CaFeAlO4 (Ccc2)

The starting structure is that of CaGaBO4 (Ccc2), with Ga replaced by Fe, and B replaced by Al.

VASP relaxed the atoms and the lattice in PBE+U, with PBE PAW potentials (O, Al, Ca_pv, Fe_pv), a 520 eV cutoff, Gaussian smearing of 0.05 eV, U = 5.3 eV on Fe d and 3×3×4 k-points along the computed cell's own vectors. r2SCAN was run once at that geometry, with no U, from the same starting spins. The spins are collinear and spin–orbit coupling is left out, so no moment has an orbital part. An atom's moment is the part within a sphere round it, so the atoms' moments needn't add up to the cell's. In a test, such moments on V to Ni lay typically 0.2 to 0.4 μB from measured ordered moments. In a test, a search of spin orders like the one below ended with antiparallel spins for three in four known antiferromagnets, and with parallel ones for seven in eight ferromagnets.

Computing times, on virtual CPUs of a shared Intel Xeon server
Method | k-points | Work | Runs | Total CPU time
PBE+U (VASP) | 3×3×4 | 1 cell of 28 atoms, relaxed | 6 | 4.6 h
r2SCAN (VASP) | 3×3×4 | 1 cell of 28 atoms, fixed geometry | 1 | 2 h
A total includes any relaxation, mostly from another method's geometry, and further runs for band edges, spin states, other properties or references, whose cells and meshes can differ.

The PBE+U formation energy is against the pure elements, each relaxed by the same method but with no U on Fe. It includes the fitted corrections of Wang et al. (2021) that the Materials Project uses: −0.687 eV for each O and −2.256 eV for each Fe. In a test on known compounds, such values lay typically 0.05 eV per atom from measured enthalpies, and over 0.18 in one case of ten. It doesn't show whether the crystal is stable against other compounds.

The crystal is orthorhombic (Ccc2). Its 28-atom cell in fractional coordinates:
a, b, c = 9.316, 9.316, 6.17 Å; α, β, γ = 90°, 90°, 127.64°
O 0.6701 0.9954 0.8669
O 0.5671 0.6739 0.7116
O 0.2634 0.6816 0.112
O 0.6739 0.5671 0.2116
O 0.4329 0.3261 0.7116
O 0.052 0.3574 0.8777
O 0.3184 0.7366 0.612
O 0.6816 0.2634 0.612
O 0.6426 0.948 0.3777
O 0.0046 0.3299 0.3669
O 0.948 0.6426 0.8777
O 0.7366 0.3184 0.112
O 0.9954 0.6701 0.3669
O 0.3299 0.0046 0.8669
O 0.3261 0.4329 0.2116
O 0.3574 0.052 0.3777
Al 0.1477 0.4343 0.1389
Al 0.5657 0.8523 0.6389
Al 0.8523 0.5657 0.1389
Al 0.4343 0.1477 0.6389
Ca 0.5786 0.7302 0.102
Ca 0.2698 0.4214 0.602
Ca 0.4214 0.2698 0.102
Ca 0.7302 0.5786 0.602
Fe 0.7551 0.1985 0.3568
Fe 0.1985 0.7551 0.8568
Fe 0.8015 0.2449 0.8568
Fe 0.2449 0.8015 0.3568

Spin moments in μB, in the same order of atoms:
PBE+U: −0.18 −0.01 0.01 −0.01 0.01 −0.12 −0.01 0.01 0.12 0.18 0.12 −0.01 −0.18 0.18 0.01 −0.12 0.00 0.00 0.00 0.00 0.00 0.00 0.00 0.00 4.22 4.22 −4.22 −4.22
r2SCAN: −0.23 −0.01 0.01 −0.01 0.01 −0.16 −0.01 0.01 0.16 0.23 0.16 −0.01 −0.23 0.23 0.01 −0.16 0.00 0.00 0.00 0.00 0.00 0.00 0.00 0.00 4.01 4.01 −4.01 −4.01

Net spin moment of the 28-atom cell: PBE+U gives 0.00 μB, r2SCAN gives 0.00 μB
Formation energy: PBE+U gives −2.727 eV/atom
Volume: PBE+U gives 15.14 Å³ per atom

In PBE+U the state given has antiparallel spins that cancel, and a gap at the computed k-points. Its spins started with sizes of 5 μB on Fe. The crystal was first relaxed from a start with parallel spins, and two other patterns of signs were then tried at that geometry. The lower lay 50 meV per atom of Fe below the first state, so it was relaxed in its turn and is the one given. The first had parallel spins, with a net moment of 20.00 μB for this cell. An order that wasn't tried may lie lower. The relaxation kept the symmetry of the atoms and their starting spins. Any distortions of under 0.02 Å were then averaged out.